Relaxed structures: InAlSbAs

In InAlSbAs, one Al atom in 9 was replaced by Zn or Sn. All runs used one cell of 36 atoms, in which the atoms and the lattice relaxed.

Zn substituting for Al in InAlSbAs (P3m1), 1 in 9, relaxed in r2SCAN (VASP):
{"group": "R3m", "cell": {"a": 12.957, "c": 21.407}, "sites": [["Al", "3a", 0, 0, 0.2278], ["Al", "3a", 0, 0, 0.5613], ["Al", "18c", 0.0019, 0.3343, 0.5609], ["As", "3a", 0, 0, 0.0083], ["As", "3a", 0, 0, 0.3427], ["As", "3a", 0, 0, 0.6762], ["As", "18c", 0.0008, 0.3335, 0.6758], ["In", "9b", 0.2197, 0.1098, 0.0521], ["In", "9b", 0.2219, 0.4438, 0.0513], ["In", "9b", 0.2219, 0.4439, 0.3858], ["Sb", "9b", 0.2192, 0.1096, 0.8507], ["Sb", "9b", 0.2219, 0.4437, 0.8511], ["Sb", "9b", 0.2222, 0.4444, 0.1839], ["Zn", "3a", 0, 0, 0.8948]]}

Zn substituting for Al in InAlSbAs (P3m1), 1 in 9, relaxed in PBEsol (VASP):
{"group": "R3m", "cell": {"a": 12.928, "c": 21.308}, "sites": [["Al", "3a", 0, 0, 0.2276], ["Al", "3a", 0, 0, 0.5611], ["Al", "18c", 0.002, 0.3343, 0.5606], ["As", "3a", 0, 0, 0.0077], ["As", "3a", 0, 0, 0.3432], ["As", "3a", 0, 0, 0.6767], ["As", "18c", 0.0009, 0.3335, 0.6763], ["In", "9b", 0.2195, 0.1097, 0.0521], ["In", "9b", 0.2219, 0.4438, 0.0512], ["In", "9b", 0.2219, 0.4439, 0.3859], ["Sb", "9b", 0.2183, 0.1091, 0.8508], ["Sb", "9b", 0.2219, 0.4437, 0.851], ["Sb", "9b", 0.2222, 0.1111, 0.5172], ["Zn", "3a", 0, 0, 0.894]]}

Sn substituting for Al in InAlSbAs (P3m1), 1 in 9, relaxed in r2SCAN (VASP):
{"group": "R3m", "cell": {"a": 13.09, "c": 21.412}, "sites": [["Al", "3a", 0, 0, 0.2275], ["Al", "3a", 0, 0, 0.5617], ["Al", "18c", 0.0014, 0.3366, 0.8947], ["As", "3a", 0, 0, 0.0159], ["As", "3a", 0, 0, 0.3428], ["As", "3a", 0, 0, 0.6773], ["As", "18c", 0.0012, 0.3333, 0.0096], ["In", "9b", 0.2207, 0.4414, 0.7187], ["In", "9b", 0.221, 0.1105, 0.3852], ["In", "9b", 0.2213, 0.4426, 0.3822], ["Sb", "9b", 0.2148, 0.4296, 0.5152], ["Sb", "9b", 0.2214, 0.1107, 0.5182], ["Sb", "9b", 0.2221, 0.1111, 0.1849], ["Sn", "3a", 0, 0, 0.8917]]}

Sn substituting for Al in InAlSbAs (P3m1), 1 in 9, relaxed in PBEsol (VASP):
{"group": "R3m", "cell": {"a": 13.072, "c": 21.288}, "sites": [["Al", "3a", 0, 0, 0.2275], ["Al", "3a", 0, 0, 0.5621], ["Al", "18c", 0.0015, 0.3366, 0.8946], ["As", "3a", 0, 0, 0.0154], ["As", "3a", 0, 0, 0.3438], ["As", "3a", 0, 0, 0.6786], ["As", "18c", 0, 0.3348, 0.6772], ["In", "9b", 0.221, 0.442, 0.7182], ["In", "9b", 0.2212, 0.1106, 0.3851], ["In", "9b", 0.2213, 0.4425, 0.3816], ["Sb", "9b", 0.2146, 0.4293, 0.5147], ["Sb", "9b", 0.221, 0.1105, 0.5182], ["Sb", "9b", 0.222, 0.111, 0.1846], ["Sn", "3a", 0, 0, 0.8905]]}
